Relaxed structures: V3PbC

Hydrostatic pressure was applied to V3PbC. The atoms and the lattice relaxed at each pressure.

V3PbC (Cmcm), relaxed in PBEsol (VASP):
{"group": "Cmcm", "cell": {"a": 3.08, "b": 11.642, "c": 7.802}, "sites": [["C", "4a", 0, 0, 0], ["Pb", "4c", 0, 0.2629, 0.25], ["V", "4c", 0, 0.0315, 0.75], ["V", "8f", 0, 0.3963, 0.5557]]}

V3PbC (Cmcm), relaxed in OFR2 (VASP):
{"group": "Cmcm", "cell": {"a": 3.113, "b": 11.54, "c": 7.854}, "sites": [["C", "4a", 0, 0, 0], ["Pb", "4c", 0, 0.2631, 0.25], ["V", "4c", 0, 0.0286, 0.75], ["V", "8f", 0, 0.3956, 0.5554]]}

V3PbC (Cmcm), at 4 GPa, relaxed in r2SCAN (VASP):
{"group": "Cmcm", "cell": {"a": 3.105, "b": 11.399, "c": 7.867}, "sites": [["C", "4a", 0, 0, 0], ["Pb", "4c", 0, 0.263, 0.25], ["V", "4c", 0, 0.0266, 0.75], ["V", "8f", 0, 0.394, 0.5538]]}

V3PbC (Cmcm), at 4 GPa, relaxed in PBEsol (VASP):
{"group": "Cmcm", "cell": {"a": 3.061, "b": 11.362, "c": 7.818}, "sites": [["C", "4a", 0, 0, 0], ["Pb", "4c", 0, 0.2632, 0.25], ["V", "4c", 0, 0.0284, 0.75], ["V", "8f", 0, 0.3931, 0.5531]]}

V3PbC (Cmcm), at 4 GPa, relaxed in OFR2 (VASP):
{"group": "Cmcm", "cell": {"a": 3.089, "b": 11.305, "c": 7.851}, "sites": [["C", "4a", 0, 0, 0], ["Pb", "4c", 0, 0.2635, 0.25], ["V", "4c", 0, 0.0266, 0.75], ["V", "8f", 0, 0.3928, 0.5536]]}

V3PbC (Cmcm), at 8 GPa, relaxed in r2SCAN (VASP):
{"group": "Cmcm", "cell": {"a": 3.083, "b": 11.224, "c": 7.854}, "sites": [["C", "4a", 0, 0, 0], ["Pb", "4c", 0, 0.2633, 0.25], ["V", "4c", 0, 0.0255, 0.75], ["V", "8f", 0, 0.392, 0.5527]]}

V3PbC (Cmcm), at 8 GPa, relaxed in PBEsol (VASP):
{"group": "Cmcm", "cell": {"a": 3.043, "b": 11.159, "c": 7.818}, "sites": [["C", "4a", 0, 0, 0], ["Pb", "4c", 0, 0.2634, 0.25], ["V", "4c", 0, 0.0266, 0.75], ["V", "8f", 0, 0.3909, 0.5514]]}

V3PbC (Cmcm), at 8 GPa, relaxed in OFR2 (VASP):
{"group": "Cmcm", "cell": {"a": 3.067, "b": 11.138, "c": 7.839}, "sites": [["C", "4a", 0, 0, 0], ["Pb", "4c", 0, 0.2638, 0.25], ["V", "4c", 0, 0.0254, 0.75], ["V", "8f", 0, 0.3908, 0.5525]]}

V3PbC (Cmcm), at 16 GPa, relaxed in r2SCAN (VASP):
{"group": "Cmcm", "cell": {"a": 3.044, "b": 10.941, "c": 7.829}, "sites": [["C", "4a", 0, 0, 0], ["Pb", "4c", 0, 0.2639, 0.25], ["V", "4c", 0, 0.0238, 0.75], ["V", "8f", 0, 0.3888, 0.551]]}

V3PbC (Cmcm), at 16 GPa, relaxed in PBEsol (VASP):
{"group": "Cmcm", "cell": {"a": 3.008, "b": 10.855, "c": 7.806}, "sites": [["C", "4a", 0, 0, 0], ["Pb", "4c", 0, 0.2636, 0.25], ["V", "4c", 0, 0.0243, 0.75], ["V", "8f", 0, 0.3876, 0.5492]]}

V3PbC (Cmcm), at 16 GPa, relaxed in OFR2 (VASP):
{"group": "Cmcm", "cell": {"a": 3.03, "b": 10.845, "c": 7.821}, "sites": [["C", "4a", 0, 0, 0], ["Pb", "4c", 0, 0.2643, 0.25], ["V", "4c", 0, 0.0233, 0.75], ["V", "8f", 0, 0.3876, 0.5506]]}
